Relaxed structures: Sr5CaO6

In Sr5CaO6, every Ca atom was replaced by Mg or Ba. Each began in the structure of Sr5CaO6, and the atoms and the lattice relaxed within its symmetry.

Sr5CaO6 (C2/m), relaxed in r2SCAN:
{"group": "C2/m", "cell": {"a": 6.251, "b": 10.828, "c": 6.246, "beta": 109.48}, "sites": [["Ca", "2d", 0, 0.5, 0.5], ["O", "4i", 0.2419, 0.5, 0.256], ["O", "8j", 0.2436, 0.3382, 0.7456], ["Sr", "2a", 0, 0, 0], ["Sr", "4g", 0, 0.3348, 0], ["Sr", "4h", 0, 0.1669, 0.5]]}

Sr5CaO6 (C2/m), relaxed in PBEsol:
{"group": "C2/m", "cell": {"a": 6.207, "b": 10.752, "c": 6.202, "beta": 109.48}, "sites": [["Ca", "2d", 0, 0.5, 0.5], ["O", "4i", 0.242, 0.5, 0.2557], ["O", "8j", 0.2437, 0.3382, 0.7456], ["Sr", "2a", 0, 0, 0], ["Sr", "4g", 0, 0.3348, 0], ["Sr", "4h", 0, 0.1669, 0.5]]}

Sr5MgO6 (C2/m), relaxed in PBEsol:
{"group": "C2/m", "cell": {"a": 6.13, "b": 10.627, "c": 6.105, "beta": 109.48}, "sites": [["Mg", "2d", 0, 0.5, 0.5], ["O", "4i", 0.2321, 0.5, 0.2641], ["O", "8j", 0.2368, 0.3436, 0.7401], ["Sr", "2a", 0, 0, 0], ["Sr", "4g", 0, 0.3364, 0], ["Sr", "4h", 0, 0.1672, 0.5]]}

Sr5BaO6 (C2/m), relaxed in r2SCAN:
{"group": "C2/m", "cell": {"a": 6.405, "b": 11.094, "c": 6.397, "beta": 109.5}, "sites": [["Ba", "2d", 0, 0.5, 0.5], ["O", "4i", 0.2405, 0, 0.7562], ["O", "8j", 0.2427, 0.1725, 0.2458], ["Sr", "2a", 0, 0, 0], ["Sr", "4g", 0, 0.3318, 0], ["Sr", "4h", 0, 0.1665, 0.5]]}

Sr5BaO6 (C2/m), relaxed in PBEsol:
{"group": "C2/m", "cell": {"a": 6.356, "b": 11.009, "c": 6.348, "beta": 109.5}, "sites": [["Ba", "2d", 0, 0.5, 0.5], ["O", "4i", 0.2407, 0, 0.7558], ["O", "8j", 0.2429, 0.1723, 0.2459], ["Sr", "2a", 0, 0, 0], ["Sr", "4g", 0, 0.3319, 0], ["Sr", "4h", 0, 0.1665, 0.5]]}
